Relaxed structures: Hf

One point defect at a time was put into pure Hf: Hf interstitial; N interstitial. The perfect cell has 36 atoms. Its lattice was held, and the atoms relaxed.

A neutral Hf interstitial in Hf (P63/mmc), 36-atom cell, relaxed in r2SCAN (VASP):
{"group": "P-3m1", "cell": {"a": 9.585, "c": 10.062}, "sites": [["Hf", "1a", 0, 0, 0], ["Hf", "6i", 0.1089, 0.5545, 0.6336], ["Hf", "6i", 0.1128, 0.2256, 0.6279], ["Hf", "6i", 0.1168, 0.5584, 0.1306], ["Hf", "6i", 0.1295, 0.259, 0.154], ["Hf", "6i", 0.2193, 0.4387, 0.8861], ["Hf", "6i", 0.2265, 0.453, 0.3915]]}

A neutral Hf interstitial in Hf (P63/mmc), 36-atom cell, relaxed in PBEsol (VASP):
{"group": "P-3m1", "cell": {"a": 9.471, "c": 9.986}, "sites": [["Hf", "1a", 0, 0, 0], ["Hf", "6i", 0.1094, 0.5547, 0.6348], ["Hf", "6i", 0.1132, 0.2264, 0.6271], ["Hf", "6i", 0.1162, 0.5581, 0.1315], ["Hf", "6i", 0.1294, 0.2588, 0.1553], ["Hf", "6i", 0.2193, 0.4386, 0.8865], ["Hf", "6i", 0.2269, 0.4538, 0.3923]]}

A neutral N interstitial in Hf (P63/mmc), 36-atom cell, relaxed in r2SCAN (VASP):
{"group": "P-3m1", "cell": {"a": 9.585, "c": 10.062}, "sites": [["Hf", "6i", 0.1095, 0.2191, 0.1262], ["Hf", "6i", 0.1109, 0.5555, 0.6248], ["Hf", "6i", 0.1112, 0.5556, 0.1257], ["Hf", "6i", 0.1116, 0.2232, 0.6252], ["Hf", "6i", 0.2225, 0.4451, 0.3737], ["Hf", "6i", 0.2228, 0.4456, 0.8726], ["N", "1a", 0, 0, 0]]}
